Relaxed structures: Ga2Al2PAs3

In Ga2Al2PAs3, one As atom in 12 (site 1 of 2) was replaced by Sb or Te. All runs used one cell of 32 atoms, in which the atoms and the lattice relaxed.

Sb substituting for As (site 1 of 2) in Ga2Al2PAs3 (Pmm2), 1 in 12, relaxed in r2SCAN:
32
Lattice="-7.992 -0.0003 -5.6469 7.992 -0.0003 -5.6469 0 -7.994 -5.6474" pbc="T T T"
As -0.017 -3.982 -12.674
Al -3.88 -6.05 -11.4
Al 0.015 -6.051 -11.316
Al 3.981 -6.051 -11.316
Al -0.007 -1.939 -11.306
Sb -5.994 -6.02 -9.887
As -1.965 -6.026 -9.881
As 1.998 -6.023 -9.886
As 5.961 -6.026 -9.881
As -1.997 -1.971 -9.888
As 1.998 -1.994 -9.88
Ga -2.006 -3.986 -8.503
Ga 1.998 -4.012 -8.496
Ga 6.002 -3.986 -8.503
Ga 1.998 -7.976 -8.41
Ga -5.994 -3.894 -8.413
Ga -1.989 -0.015 -8.416
Ga 1.998 -0.094 -8.33
As -0.015 -3.981 -7.076
As 4.011 -3.981 -7.076
P -3.979 -0.018 -7.081
As -3.979 -3.981 -7.027
P -0.014 -0.019 -7.033
P 4.01 -0.019 -7.033
Al -0.116 -6.049 -5.753
Al -0.008 -1.954 -5.658
Al 4.004 -1.954 -5.658
Al -3.989 -1.939 -5.659
As -1.999 -1.97 -4.241
As 1.998 -1.939 -4.235
Ga -2.007 -0.015 -2.769
P -0.017 -0.018 -1.435

Sb substituting for As (site 1 of 2) in Ga2Al2PAs3 (Pmm2), 1 in 12, relaxed in PBEsol:
32
Lattice="-7.9788 -0.0003 -5.6397 7.9788 -0.0003 -5.6397 0 -7.9829 -5.6402" pbc="T T T"
As -0.018 -3.977 -12.659
Al -3.872 -6.044 -11.387
Al 0.015 -6.045 -11.303
Al 3.974 -6.045 -11.303
Al -0.006 -1.933 -11.293
Sb -5.984 -6.013 -9.874
As -1.961 -6.019 -9.864
As 1.995 -6.017 -9.871
As 5.951 -6.019 -9.864
As -1.994 -1.966 -9.873
As 1.995 -1.989 -9.865
Ga -2.003 -3.98 -8.493
Ga 1.995 -4.007 -8.486
Ga 5.992 -3.98 -8.493
Ga 1.995 -7.964 -8.395
Ga -5.984 -3.889 -8.403
Ga -1.985 -0.016 -8.402
Ga 1.995 -0.093 -8.315
As -0.015 -3.976 -7.069
As 4.004 -3.976 -7.069
P -3.973 -0.019 -7.077
As -3.971 -3.976 -7.019
P -0.015 -0.019 -7.027
P 4.004 -0.019 -7.027
Al -0.117 -6.043 -5.747
Al -3.983 -1.932 -5.653
Al -0.008 -1.95 -5.651
Al 3.997 -1.95 -5.651
As -1.996 -1.966 -4.234
As 1.995 -1.934 -4.227
Ga -2.004 -0.016 -2.763
P -0.017 -0.018 -1.437

Te substituting for As (site 1 of 2) in Ga2Al2PAs3 (Pmm2), 1 in 12, relaxed in r2SCAN:
32
Lattice="-8.0099 -0.0037 -5.6445 8.0099 -0.0037 -5.6445 0 -7.9859 -5.6497" pbc="T T T"
As -0.033 -3.991 -12.667
Al -3.837 -6.048 -11.444
Al 0.009 -6.054 -11.314
Al 3.996 -6.054 -11.314
Al -0.012 -1.939 -11.309
Te -6.007 -6.028 -9.879
As -1.977 -6.021 -9.88
As 2.002 -6.029 -9.894
As 5.982 -6.021 -9.88
As -2.002 -1.965 -9.887
As 2.002 -2.003 -9.907
Ga -2.003 -3.985 -8.502
Ga 2.002 -4.015 -8.501
Ga 6.008 -3.985 -8.502
Ga 2.002 -7.981 -8.401
Ga -2.002 -0.01 -8.4
Ga -6.007 -3.795 -8.34
Ga 2.002 -0.226 -8.239
As -0.004 -3.972 -7.075
As 4.009 -3.972 -7.075
P -3.999 -0.025 -7.082
As -3.971 -3.987 -7.023
P -0.029 -0.012 -7.034
P 4.034 -0.012 -7.034
Al -0.168 -6.045 -5.799
Al -0.014 -1.95 -5.663
Al 4.019 -1.95 -5.663
Al -3.993 -1.935 -5.665
As 2.002 -1.935 -4.262
As -2.003 -1.961 -4.242
Ga -2.003 -0.007 -2.755
P -0.006 -0.021 -1.437

Te substituting for As (site 1 of 2) in Ga2Al2PAs3 (Pmm2), 1 in 12, relaxed in PBEsol:
32
Lattice="-7.9974 -0.0015 -5.6361 7.9974 -0.0015 -5.6361 0 -7.968 -5.6382" pbc="T T T"
As -0.037 -3.981 -12.648
Al -3.831 -6.034 -11.424
Al 0.007 -6.041 -11.294
Al 3.991 -6.041 -11.294
Al -0.012 -1.927 -11.292
Te -5.998 -6.015 -9.859
As -1.974 -6.008 -9.855
As 1.999 -6.017 -9.875
As 5.972 -6.008 -9.855
As -1.998 -1.955 -9.868
As 1.999 -1.994 -9.89
Ga -1.999 -3.972 -8.489
Ga 1.999 -4.003 -8.49
Ga 5.997 -3.972 -8.489
Ga 1.999 -7.963 -8.385
Ga -2 -0.008 -8.383
Ga -5.998 -3.789 -8.328
Ga 1.999 -0.217 -8.227
As -0.002 -3.96 -7.065
As 4.001 -3.96 -7.065
P -3.996 -0.024 -7.077
As -3.962 -3.979 -7.012
P -0.031 -0.009 -7.03
P 4.03 -0.009 -7.03
Al -0.167 -6.033 -5.788
Al -3.987 -1.926 -5.656
Al -0.014 -1.939 -5.654
Al 4.012 -1.939 -5.654
As 1.999 -1.928 -4.254
As -2 -1.954 -4.232
Ga -1.999 -0.006 -2.747
P -0.003 -0.023 -1.441
